Relaxed structures: InGaAl2O6

In InGaAl2O6, a fraction x of the Al atoms was replaced by Sc. Every composition used one cell of 10 atoms with 2 of these sites, and the atoms and the lattice relaxed.

InGaScAlO6 (Cm), relaxed in PBE (VASP):
{"group": "Cm", "cell": {"a": 12.838, "b": 3.213, "c": 6.064, "beta": 104.44}, "sites": [["Al", "2a", 0.1568, 0.5, 0.3069], ["Ga", "2a", 0.096, 0, 0.7993], ["In", "2a", 0.3387, 0, 0.6812], ["O", "2a", 0.0088, 0.5, 0.2587], ["O", "2a", 0.0137, 0.5, 0.7444], ["O", "2a", 0.1569, 0, 0.1168], ["O", "2a", 0.1632, 0, 0.5497], ["O", "2a", 0.3113, 0.5, 0.4168], ["O", "2a", 0.3354, 0.5, 0.9062], ["Sc", "2a", 0.4193, 0.5, 0.2201]]}
